Relaxed structures: TiMoSe3Te

One point defect at a time was put into TiMoSe3Te: Te-on-Ti antisite; Te-on-Se antisite (site 3 of 3). The perfect cell has 24 atoms. Its lattice was held, and the atoms relaxed.

TiMoSe3Te (P3m1), relaxed in r2SCAN+D3(BJ):
{"group": "P3m1", "cell": {"a": 3.451, "c": 13.012}, "sites": [["Mo", "1c", "2/3", "1/3", 0.2621], ["Se", "1a", 0, 0, 0.3834], ["Se", "1c", "2/3", "1/3", 0.6217], ["Se", "1c", "2/3", "1/3", 0.868], ["Te", "1a", 0, 0, 0.1203], ["Ti", "1a", 0, 0, 0.7445]]}

TiMoSe3Te (P3m1), relaxed in rVV10:
{"group": "P3m1", "cell": {"a": 3.507, "c": 13.083}, "sites": [["Mo", "1c", "2/3", "1/3", 0.2622], ["Se", "1a", 0, 0, 0.385], ["Se", "1c", "2/3", "1/3", 0.6206], ["Se", "1c", "2/3", "1/3", 0.8692], ["Te", "1a", 0, 0, 0.1185], ["Ti", "1a", 0, 0, 0.7446]]}

A neutral Te-on-Ti antisite in TiMoSe3Te (P3m1), 24-atom cell, relaxed in r2SCAN+D3(BJ):
{"group": "P3m1", "cell": {"a": 6.901, "c": 13.012}, "sites": [["Mo", "1b", "1/3", "2/3", 0.2615], ["Mo", "3d", 0.3334, 0.1667, 0.262], ["Se", "1a", 0, 0, 0.3837], ["Se", "1b", "1/3", "2/3", 0.6247], ["Se", "1b", "1/3", "2/3", 0.8703], ["Se", "3d", 0.0009, 0.5004, 0.3831], ["Se", "3d", 0.3556, 0.1778, 0.8732], ["Se", "3d", 0.3639, 0.182, 0.6151], ["Te", "1a", 0, 0, 0.1204], ["Te", "1a", 0, 0, 0.7361], ["Te", "3d", 0.0001, 0.5, 0.1203], ["Ti", "3d", 0.5001, 0.0002, 0.7475]]}

A neutral Te-on-Ti antisite in TiMoSe3Te (P3m1), 24-atom cell, relaxed in rVV10:
{"group": "P3m1", "cell": {"a": 7.014, "c": 13.083}, "sites": [["Mo", "1c", "2/3", "1/3", 0.2613], ["Mo", "3d", 0.1667, 0.3334, 0.262], ["Se", "1b", "1/3", "2/3", 0.3854], ["Se", "1c", "2/3", "1/3", 0.6266], ["Se", "1c", "2/3", "1/3", 0.8745], ["Se", "3d", 0.1482, 0.2965, 0.6124], ["Se", "3d", 0.1567, 0.3135, 0.8743], ["Se", "3d", 0.3347, 0.1673, 0.3843], ["Te", "1b", "1/3", "2/3", 0.1187], ["Te", "1b", "1/3", "2/3", 0.7252], ["Te", "3d", 0.3332, 0.1666, 0.1185], ["Ti", "3d", 0.3331, 0.1666, 0.7512]]}

A neutral Te-on-Se antisite (site 3 of 3) in TiMoSe3Te (P3m1), 24-atom cell, relaxed in r2SCAN+D3(BJ):
{"group": "P3m1", "cell": {"a": 6.901, "c": 13.012}, "sites": [["Mo", "1a", 0, 0, 0.2601], ["Mo", "3d", 0.5002, 0.0004, 0.2597], ["Se", "1a", 0, 0, 0.8673], ["Se", "1c", "2/3", "1/3", 0.3815], ["Se", "3d", 0.0003, 0.5001, 0.6251], ["Se", "3d", 0.1671, 0.3341, 0.3808], ["Se", "3d", 0.5009, 0.0018, 0.8722], ["Te", "1a", 0, 0, 0.6075], ["Te", "1c", "2/3", "1/3", 0.1181], ["Te", "3d", 0.1664, 0.3329, 0.1182], ["Ti", "1c", "2/3", "1/3", 0.7457], ["Ti", "3d", 0.1694, 0.3388, 0.7506]]}

A neutral Te-on-Se antisite (site 3 of 3) in TiMoSe3Te (P3m1), 24-atom cell, relaxed in rVV10:
{"group": "P3m1", "cell": {"a": 7.014, "c": 13.083}, "sites": [["Mo", "1a", 0, 0, 0.2602], ["Mo", "3d", 0.5002, 0.0005, 0.2599], ["Se", "1a", 0, 0, 0.8686], ["Se", "1c", "2/3", "1/3", 0.3831], ["Se", "3d", 0.0009, 0.5005, 0.6238], ["Se", "3d", 0.167, 0.3341, 0.3824], ["Se", "3d", 0.501, 0.0021, 0.8732], ["Te", "1a", 0, 0, 0.6067], ["Te", "1c", "2/3", "1/3", 0.1164], ["Te", "3d", 0.1665, 0.3329, 0.1165], ["Ti", "1c", "2/3", "1/3", 0.744], ["Ti", "3d", 0.1694, 0.3389, 0.7513]]}
